Relaxed structures: Cs2SnBr6

In Cs2SnBr6, every Sn atom was replaced by Mo, W or Pt. Each began in the structure of Cs2SnBr6, and the atoms and the lattice relaxed within its symmetry.

Cs2SnBr6 (Fm-3m), relaxed in r2SCAN (VASP):
{"group": "Fm-3m", "cell": {"a": 10.977}, "sites": [["Br", "24e", 0, 0, 0.2396], ["Cs", "8c", 0.25, 0.25, 0.25], ["Sn", "4a", 0, 0, 0]]}

Cs2SnBr6 (Fm-3m), relaxed in AM05 (SIESTA):
{"group": "Fm-3m", "cell": {"a": 10.844}, "sites": [["Br", "24e", 0, 0, 0.2435], ["Cs", "8c", 0.25, 0.25, 0.25], ["Sn", "4a", 0, 0, 0]]}

Cs2MoBr6 (Fm-3m), spin-polarized, relaxed in r2SCAN (VASP):
{"group": "Fm-3m", "cell": {"a": 10.81}, "sites": [["Br", "24e", 0, 0, 0.2365], ["Cs", "8c", 0.25, 0.25, 0.25], ["Mo", "4a", 0, 0, 0]]}

Cs2MoBr6 (Fm-3m), spin-polarized, relaxed in PBEsol (VASP):
{"group": "Fm-3m", "cell": {"a": 10.603}, "sites": [["Br", "24e", 0, 0, 0.2387], ["Cs", "8c", 0.25, 0.25, 0.25], ["Mo", "4a", 0, 0, 0]]}

Cs2MoBr6 (Fm-3m), spin-polarized, relaxed in AM05 (SIESTA):
{"group": "Fm-3m", "cell": {"a": 10.637}, "sites": [["Br", "24e", 0, 0, 0.2379], ["Cs", "8c", 0.25, 0.25, 0.25], ["Mo", "4a", 0, 0, 0]]}

Cs2WBr6 (Fm-3m), relaxed in AM05 (SIESTA) (doubtful: a missing or small moment may come from starting with too little spin, or none):
{"group": "Fm-3m", "cell": {"a": 10.588}, "sites": [["Br", "24e", 0, 0, 0.2379], ["Cs", "8c", 0.25, 0.25, 0.25], ["W", "4a", 0, 0, 0]]}

Cs2PtBr6 (Fm-3m), relaxed in r2SCAN (VASP):
{"group": "Fm-3m", "cell": {"a": 10.797}, "sites": [["Br", "24e", 0, 0, 0.2311], ["Cs", "8c", 0.25, 0.25, 0.25], ["Pt", "4a", 0, 0, 0]]}

Cs2PtBr6 (Fm-3m), relaxed in AM05 (SIESTA):
{"group": "Fm-3m", "cell": {"a": 10.623}, "sites": [["Br", "24e", 0, 0, 0.2336], ["Cs", "8c", 0.25, 0.25, 0.25], ["Pt", "4a", 0, 0, 0]]}
